Orthorhombic HfPTe from first principles

The starting structure is a calculated one from the Alexandria database (agm002233740).

How was it computed?
The geometry is from r2SCAN (our DFT code, 500 eV cutoff) under symmetry constraints. Values from PBEsol (our DFT code) and the machine-learned potential MACE-MPA-0 follow a separate relaxation.

Computing times, on virtual CPUs of a shared AMD EPYC server
Method | k-points | One run
r2SCAN (our DFT code) | 11×11×11 | 3.1 min on 1 CPU
r2SCAN (VASP) | 11×11×11 | not given
PBEsol (our DFT code) | 11×11×11 | 1.9 min on 1 CPU
r2SCAN (our DFT code, second run) | 11×11×11 | 98 s on 1 CPU
HSE06 (our DFT code) | 10×10×10 | 2.2 min on 16 CPUs
HSEsol (our DFT code) | 10×10×10 | 2.3 min on 16 CPUs
MACE-MPA-0 | n/a | under 1 s on 1 CPU
One run is the wall time to compute the 6-atom cell from scratch, at fixed geometry with those k-points, plus any analysis of its bands, orbitals and charges, which differs between methods.

The formation energy's elemental references include orthorhombic P. The density of states is a broadened average over interpolated bands, and can be 20% or more from the value at the Fermi level itself.

Where are the atoms?
The crystal is orthorhombic (Immm). Its primitive cell in JSON:
{"lattice_angstrom": [[-3.6582, 0.0, 0.0], [0.0, 5.6625, 0.0], [1.8291, -2.8313, -6.5648]], "species": ["P", "P", "Te", "Te", "Hf", "Hf"], "fractional": [[0.0, 0.3025, 0.0], [0.0, 0.6975, 0.0], [0.2979, 0.7979, 0.5958], [0.7021, 0.2021, 0.4042], [0.6218, 0.6218, 0.2437], [0.3782, 0.3782, 0.7563]]}

What does the calculation predict?
Property | r2SCAN | PBEsol | MACE-MPA-0
Formation energy (eV/atom) | −0.959 | −0.909 | −0.809
Volume per atom (Å³) | 22.66 | 21.67 | 22.87
Bulk modulus (GPa) | n/a | 83 | 55
Density of states at E_F (states/eV per atom) | 0.09 | 0.08 | n/a
Shear modulus (GPa) | n/a | 54 | 35

It has no band gap in r2SCAN, and the states at the Fermi level are mainly Te p and Hf d. It has none in HSE06 or HSEsol either.

What is known of its stability?
At 0 K, PBEsol finds no imaginary vibration at the zone centre, though MACE-MPA-0 finds it unstable, with imaginary vibration in a supercell of 24 atoms (down to 29i cm⁻¹).